Computed properties of Ca2AuCuP2 (P-6m2)

The starting structure is a calculated one from the Open Quantum Materials Database.

How was it computed?
We optimised the atoms and lattice with plane-wave r2SCAN in our DFT code, keeping the symmetry. For comparison we relaxed it with PBEsol (our DFT code), the machine-learned potential SevenNet-0 and the hybrid HSE06 (our DFT code).

Computing times, on virtual CPUs of a shared AMD EPYC server
Method | k-points | One run
r2SCAN (our DFT code) | 10×10×5 | 45 s on 1 CPU
r2SCAN (VASP) | 10×10×5 | not given
PBEsol (our DFT code) | 10×10×5 | 27 s on 1 CPU
v2-sregTM (VASP) | 10×10×5 | not given
LAK (VASP) | 10×10×5 | not given
HSE06 (our DFT code) | 8×8×4 | 42 s on 4 CPUs
SevenNet-0 | n/a | under 1 s on 1 CPU
One run is the wall time to compute the 6-atom cell from scratch, at fixed geometry with those k-points, plus any analysis of its bands, orbitals and charges, which differs between methods.

The formation energy's elemental references include orthorhombic P. The density of states is a broadened average over interpolated bands, and can be 20% or more from the value at the Fermi level itself.

Where are the atoms?
{"space_group": "P-6m2 (No. 187)", "abc_angstrom": [4.15, 4.15, 7.92], "angles": [90, 90, 120], "sites": [["P", "1d", 0.3333, 0.6667, 0.5], ["P", "1e", 0.6667, 0.3333, 0], ["Ca", "2g", 0, 0, 0.2452], ["Cu", "1c", 0.3333, 0.6667, 0], ["Au", "1f", 0.6667, 0.3333, 0.5]]}

What is known of its stability?
At 0 K, r2SCAN finds no imaginary vibration at the zone centre.

What does the calculation predict?
Property | r2SCAN | PBEsol | SevenNet-0 | HSE06
Formation energy (eV/atom) | −0.979 | −0.891 | −0.876 | −0.932
Volume per atom (Å³) | 19.69 | 19.17 | 19.95 | 19.85
Bulk modulus (GPa) | n/a | 79 | 76 | 75
Density of states at E_F (states/eV per atom) | 0.17 | 0.23 | n/a | n/a
Shear modulus (GPa) | n/a | 43 | 23 | 45
Debye temperature from elasticity (K) | n/a | 337 | 250 | 345
Highest phonon at Γ (cm⁻¹) | 289 | 306 | 310 | 285

It has no band gap in r2SCAN.